Computed properties of ScHfZr6 (P-6m2)

The starting structure is a calculated one from the Alexandria database (agm003767964).

How was it computed?
r2SCAN: meta-GGA DFT (VASP), gave the structure
PBEsol: plane-wave DFT (VASP), relaxed for itself
RPA@r2SCAN: random-phase approximation (VASP), at the r2SCAN geometry
PET-OMat-S: machine-learned potential, relaxed for itself

Computing times, on virtual CPUs of a shared Intel Xeon server
Method | k-points | One run
r2SCAN (VASP) | 6×6×7 | not given
r2SCAN (GPAW) | 6×6×7 | 10 min on 2 CPUs
PBEsol (VASP) | 6×6×7 | not given
RPA@r2SCAN (VASP) | n/a | not given
PET-OMat-S | n/a | under 1 s on 1 CPU
One run is the wall time to compute the 8-atom cell from scratch, at fixed geometry with those k-points, plus any analysis of its bands, orbitals and charges, which differs between methods. The RPA's time for a cell covers about twenty starts of its program, on the primitive cell and several k-meshes, which count as one run.

The RPA's numerical error is about 5 meV per atom in a crystal with a clear gap and 15 in one without, or at times three times that, so it doesn't resolve smaller differences. The density of states is a broadened average over interpolated bands, and can be 20% or more from the value at the Fermi level itself.

Where are the atoms?
data_ScHfZr6
_symmetry_space_group_name_H-M 'P-6m2'
_symmetry_Int_Tables_number 187
_cell_length_a 6.493
_cell_length_b 6.493
_cell_length_c 5.12
_cell_angle_alpha 90
_cell_angle_beta 90
_cell_angle_gamma 120
loop_
_atom_site_label
_atom_site_fract_x
_atom_site_fract_y
_atom_site_fract_z
Sc1 0.6667 0.3333 0
Zr1 0.165 0.33 0
Zr2 0.002 0.501 0.5
Hf1 0 0 0.5

What does the calculation predict?
Property | r2SCAN | PBEsol | RPA@r2SCAN | PET-OMat-S
Formation energy (eV/atom) | −0.022 | −0.022 | −0.014 | −0.018
Volume per atom (Å³) | 23.37 | 22.38 | n/a | 23.25
Bulk modulus (GPa) | n/a | n/a | n/a | 88
Density of states at E_F (states/eV per atom) | 0.66 | 0.73 | n/a | n/a

It has no band gap in r2SCAN, and the states at the Fermi level are mainly Zr d.

What is known of its stability?
At 0 K, PET-OMat-S finds no imaginary vibration in a supercell of 64 atoms.